Tetragonal CaMgNi4O8 from first principles

This crystal was modelled from MgNi2O4 (I41/a) by replacing 50% of the Mg by Ca in an ordered pattern.

r2SCAN: meta-GGA DFT (VASP), gave the structure
r2SCAN0: hybrid DFT (VASP), at the r2SCAN geometry
PBE: plane-wave DFT (VASP), relaxed for itself

Computing times, on virtual CPUs of a shared server
Method | k-points | One run
r2SCAN (VASP) | 6×6×6 | not given
r2SCAN (GPAW) | 6×6×6 | 15 min on 8 CPUs
PBE (VASP) | 6×6×6 | not given
mBJ (VASP) | 6×6×6 | not given
r2SCAN0 (VASP) | 3×3×3 | not given
One run is the wall time to compute the 14-atom cell from scratch, at fixed geometry with those k-points, plus any analysis of its bands, orbitals and charges, which differs between methods.

The r2SCAN0 k-mesh misses a band edge, which was reached by a step of 0.08 eV along the r2SCAN bands. In r2SCAN, the conduction edge lies off the points of symmetry and was only roughly located, which at times puts the electron mass 10% or more off. Bulk CaMgNi4O8 was computed with parallel spins. At its relaxed geometry under PBE, one antiparallel start ends within 15 meV per magnetic atom, so the true order is left open.

The crystal is tetragonal, I-4 (No. 82), with a = 6.023 Å, c = 8.183 Å. Its sites are O 8g (0.730, 0.028, 0.142), 8g (0.211, 0.036, 0.601); Ca 2c (0, 1/2, 1/4); Mg 2a (0, 0, 0); Ni 8g (0.248, 0.008, 0.375). Ca has 4 O at 2.13 Å; Mg has 4 O at 2.01 Å; Ni has 6 O at 1.85 to 2.21 Å.

Property | Method and value
Band gap (eV) | r2SCAN gives 0.44, r2SCAN0 gives 2.83, PBE gives 0.25
Formation energy (eV/atom) | r2SCAN gives −1.640, PBE gives −1.348
Spin moment per atom (μB) | r2SCAN gives 0.29, r2SCAN0 gives 0.29, PBE gives 0.29
Volume per atom (Å³) | r2SCAN gives 10.60, PBE gives 10.95
Harmonic-mean electron mass (m_e) | r2SCAN gives 1.753

In r2SCAN the valence edge is mainly O p and Ni d; the conduction edge is mainly Ni d and O p.

At 0 K, the machine-learned potential SevenNet-0 finds no imaginary vibration at the zone centre. Its r2SCAN energy of mixing from MgNi2O4 and CaNi2O4 in the I41/a structure is +17 meV/atom.